Relaxed structures: MnCo2Sn

A uniaxial stress strained MnCo2Sn along [110]. Positive strain is tensile. The atoms and the rest of the lattice relaxed, so that the only stress is the imposed one.

MnCo2Sn (Fm-3m), spin-polarized, relaxed in LDA (our DFT code):
{"group": "Fm-3m", "cell": {"a": 5.837}, "sites": [["Co", "8c", 0.25, 0.25, 0.25], ["Mn", "4a", 0, 0, 0], ["Sn", "4b", 0, 0, 0.5]]}

MnCo2Sn (Fm-3m), +1% uniaxial strain along [110], spin-polarized, relaxed in PBEsol (VASP):
{"group": "Immm", "cell": {"a": 4.174, "b": 4.214, "c": 5.863}, "sites": [["Co", "4j", 0, 0.5, 0.2507], ["Mn", "2a", 0, 0, 0], ["Sn", "2c", 0, 0, 0.5]]}

MnCo2Sn (Fm-3m), +1% uniaxial strain along [110], spin-polarized, relaxed in r2SCAN (our DFT code):
{"group": "Immm", "cell": {"a": 4.209, "b": 4.251, "c": 5.921}, "sites": [["Co", "4j", 0, 0.5, 0.2505], ["Mn", "2a", 0, 0, 0], ["Sn", "2c", 0, 0, 0.5]]}

MnCo2Sn (Fm-3m), +2% uniaxial strain along [110], spin-polarized, relaxed in PBEsol (VASP):
{"group": "Immm", "cell": {"a": 4.175, "b": 4.256, "c": 5.829}, "sites": [["Co", "4j", 0, 0.5, 0.2513], ["Mn", "2a", 0, 0, 0], ["Sn", "2c", 0, 0, 0.5]]}

MnCo2Sn (Fm-3m), +2% uniaxial strain along [110], spin-polarized, relaxed in r2SCAN (our DFT code):
{"group": "Immm", "cell": {"a": 4.21, "b": 4.293, "c": 5.891}, "sites": [["Co", "4j", 0, 0.5, 0.2511], ["Mn", "2a", 0, 0, 0], ["Sn", "2c", 0, 0, 0.5]]}

MnCo2Sn (Fm-3m), +3% uniaxial strain along [110], spin-polarized, relaxed in PBEsol (VASP):
{"group": "Immm", "cell": {"a": 4.175, "b": 4.297, "c": 5.8}, "sites": [["Co", "4j", 0, 0.5, 0.252], ["Mn", "2a", 0, 0, 0], ["Sn", "2c", 0, 0, 0.5]]}

MnCo2Sn (Fm-3m), +3% uniaxial strain along [110], spin-polarized, relaxed in LDA (our DFT code):
{"group": "Immm", "cell": {"a": 4.13, "b": 4.251, "c": 5.734}, "sites": [["Co", "4j", 0, 0.5, 0.2521], ["Mn", "2a", 0, 0, 0], ["Sn", "2c", 0, 0, 0.5]]}

MnCo2Sn (Fm-3m), +3% uniaxial strain along [110], other dimensions held, spin-polarized, relaxed in PBEsol (VASP):
{"group": "Immm", "cell": {"a": 4.172, "b": 4.297, "c": 5.9}, "sites": [["Co", "4j", 0, 0.5, 0.2521], ["Mn", "2a", 0, 0, 0], ["Sn", "2c", 0, 0, 0.5]]}
